Relaxed structures: HfTa2MoC4

A uniaxial stress strained HfTa2MoC4 along [1-100]. Positive strain is tensile. The atoms and the rest of the lattice relaxed, so that the only stress is the imposed one.

HfTa2MoC4 (R3m), unstable to distortion according to a learned potential, relaxed in r2SCAN (VASP):
{"group": "R3m", "cell": {"a": 3.166, "c": 31.028}, "sites": [["C", "3a", 0, 0, 0.1254], ["C", "3a", 0, 0, 0.3778], ["C", "3a", 0, 0, 0.6235], ["C", "3a", 0, 0, 0.8737], ["Hf", "3a", 0, 0, 0.0012], ["Mo", "3a", 0, 0, 0.7508], ["Ta", "3a", 0, 0, 0.2486], ["Ta", "3a", 0, 0, 0.4991]]}

HfTa2MoC4 (R3m), unstable to distortion according to a learned potential, relaxed in PBEsol (VASP):
{"group": "R3m", "cell": {"a": 3.148, "c": 30.824}, "sites": [["C", "3a", 0, 0, 0.1264], ["C", "3a", 0, 0, 0.3765], ["C", "3a", 0, 0, 0.6219], ["C", "3a", 0, 0, 0.8751], ["Hf", "3a", 0, 0, 0.9988], ["Mo", "3a", 0, 0, 0.2491], ["Ta", "3a", 0, 0, 0.5009], ["Ta", "3a", 0, 0, 0.7514]]}

HfTa2MoC4 (R3m), -3% uniaxial strain along [1-100], relaxed in r2SCAN (VASP):
{"group": "Cm", "cell": {"a": 5.32, "b": 3.188, "c": 10.56, "beta": 99.2}, "sites": [["C", "2a", 0.1232, 0.5, 0.8707], ["C", "2a", 0.1253, 0, 0.376], ["C", "2a", 0.3738, 0.5, 0.6211], ["C", "2a", 0.3779, 0, 0.1332], ["Hf", "2a", 0.0008, 0, 0.0033], ["Mo", "2a", 0.2506, 0.5, 0.2522], ["Ta", "2a", 0.0002, 0.5, 0.4976], ["Ta", "2a", 0.2482, 0, 0.7459]]}

HfTa2MoC4 (R3m), -3% uniaxial strain along [1-100], relaxed in PBEsol (VASP):
{"group": "Cm", "cell": {"a": 5.289, "b": 3.17, "c": 10.497, "beta": 99.11}, "sites": [["C", "2a", 0.1218, 0.5, 0.8658], ["C", "2a", 0.1262, 0, 0.379], ["C", "2a", 0.3751, 0.5, 0.6252], ["C", "2a", 0.3767, 0, 0.1293], ["Hf", "2a", 0.4991, 0.5, 0.9966], ["Mo", "2a", 0.2494, 0, 0.7475], ["Ta", "2a", 0.2518, 0.5, 0.2542], ["Ta", "2a", 0.4999, 0, 0.5023]]}

HfTa2MoC4 (R3m), -1.5% uniaxial strain along [1-100], relaxed in r2SCAN (VASP):
{"group": "Cm", "cell": {"a": 5.402, "b": 3.176, "c": 10.533, "beta": 99.63}, "sites": [["C", "2a", 0.1221, 0.5, 0.8668], ["C", "2a", 0.1262, 0, 0.3789], ["C", "2a", 0.3747, 0.5, 0.6239], ["C", "2a", 0.3766, 0, 0.1294], ["Hf", "2a", 0.499, 0.5, 0.9966], ["Mo", "2a", 0.2494, 0, 0.7477], ["Ta", "2a", 0.0003, 0.5, 0.5025], ["Ta", "2a", 0.2516, 0.5, 0.2542]]}

HfTa2MoC4 (R3m), -1.5% uniaxial strain along [1-100], relaxed in PBEsol (VASP):
{"group": "Cm", "cell": {"a": 5.37, "b": 3.158, "c": 10.466, "beta": 99.59}, "sites": [["C", "2a", 0.1218, 0.5, 0.8658], ["C", "2a", 0.1263, 0, 0.3791], ["C", "2a", 0.3751, 0.5, 0.6251], ["C", "2a", 0.3766, 0, 0.1293], ["Hf", "2a", 0.4989, 0.5, 0.9965], ["Mo", "2a", 0.2493, 0, 0.7474], ["Ta", "2a", 0.0003, 0.5, 0.5025], ["Ta", "2a", 0.2517, 0.5, 0.2543]]}

HfTa2MoC4 (R3m), +1.5% uniaxial strain along [1-100], relaxed in r2SCAN (VASP):
{"group": "Cm", "cell": {"a": 5.567, "b": 3.157, "c": 10.47, "beta": 100.37}, "sites": [["C", "2a", 0.1237, 0.5, 0.8706], ["C", "2a", 0.1254, 0, 0.3759], ["C", "2a", 0.3736, 0.5, 0.621], ["C", "2a", 0.3777, 0, 0.1335], ["Hf", "2a", 0.0014, 0, 0.0038], ["Mo", "2a", 0.2512, 0.5, 0.2527], ["Ta", "2a", 0.2488, 0, 0.7458], ["Ta", "2a", 0.4982, 0, 0.4967]]}

HfTa2MoC4 (R3m), +1.5% uniaxial strain along [1-100], relaxed in PBEsol (VASP):
{"group": "Cm", "cell": {"a": 5.534, "b": 3.139, "c": 10.402, "beta": 100.43}, "sites": [["C", "2a", 0.1219, 0.5, 0.8654], ["C", "2a", 0.1265, 0, 0.3792], ["C", "2a", 0.3751, 0.5, 0.6254], ["C", "2a", 0.3763, 0, 0.1294], ["Hf", "2a", 0.4987, 0.5, 0.9962], ["Mo", "2a", 0.2487, 0, 0.7469], ["Ta", "2a", 0.0016, 0.5, 0.5032], ["Ta", "2a", 0.2512, 0.5, 0.2543]]}

HfTa2MoC4 (R3m), +3% uniaxial strain along [1-100], relaxed in r2SCAN (VASP):
{"group": "Cm", "cell": {"a": 5.649, "b": 3.149, "c": 10.438, "beta": 100.67}, "sites": [["C", "2a", 0.1238, 0.5, 0.8705], ["C", "2a", 0.1255, 0, 0.3759], ["C", "2a", 0.3735, 0.5, 0.6209], ["C", "2a", 0.3776, 0, 0.1337], ["Hf", "2a", 0.0016, 0, 0.004], ["Mo", "2a", 0.2522, 0.5, 0.2531], ["Ta", "2a", 0.2491, 0, 0.7458], ["Ta", "2a", 0.4968, 0, 0.4962]]}

HfTa2MoC4 (R3m), +3% uniaxial strain along [1-100], relaxed in PBEsol (VASP):
{"group": "Cm", "cell": {"a": 5.616, "b": 3.13, "c": 10.371, "beta": 100.78}, "sites": [["C", "2a", 0.1238, 0.5, 0.8706], ["C", "2a", 0.1249, 0, 0.3746], ["C", "2a", 0.3734, 0.5, 0.6207], ["C", "2a", 0.378, 0, 0.1347], ["Hf", "2a", 0.0014, 0, 0.0039], ["Mo", "2a", 0.2519, 0.5, 0.2534], ["Ta", "2a", 0.2491, 0, 0.7457], ["Ta", "2a", 0.4974, 0, 0.4965]]}

HfTa2MoC4 (R3m), +3% uniaxial strain along [1-100], other dimensions held, relaxed in r2SCAN (VASP):
{"group": "Cm", "cell": {"a": 5.649, "b": 3.166, "c": 10.512, "beta": 100.32}, "sites": [["C", "2a", 0.1237, 0.5, 0.8704], ["C", "2a", 0.1258, 0, 0.3762], ["C", "2a", 0.3736, 0.5, 0.6209], ["C", "2a", 0.3774, 0, 0.1336], ["Hf", "2a", 0.0015, 0, 0.0039], ["Mo", "2a", 0.2515, 0.5, 0.2529], ["Ta", "2a", 0.2489, 0, 0.7457], ["Ta", "2a", 0.4976, 0, 0.4964]]}

HfTa2MoC4 (R3m), +3% uniaxial strain along [1-100], other dimensions held, relaxed in PBEsol (VASP):
{"group": "Cm", "cell": {"a": 5.616, "b": 3.148, "c": 10.444, "beta": 100.33}, "sites": [["C", "2a", 0.1236, 0.5, 0.8704], ["C", "2a", 0.1253, 0, 0.3749], ["C", "2a", 0.3735, 0.5, 0.6207], ["C", "2a", 0.3779, 0, 0.1347], ["Hf", "2a", 0.0014, 0, 0.0039], ["Mo", "2a", 0.2514, 0.5, 0.2533], ["Ta", "2a", 0.2488, 0, 0.7456], ["Ta", "2a", 0.4981, 0, 0.4966]]}
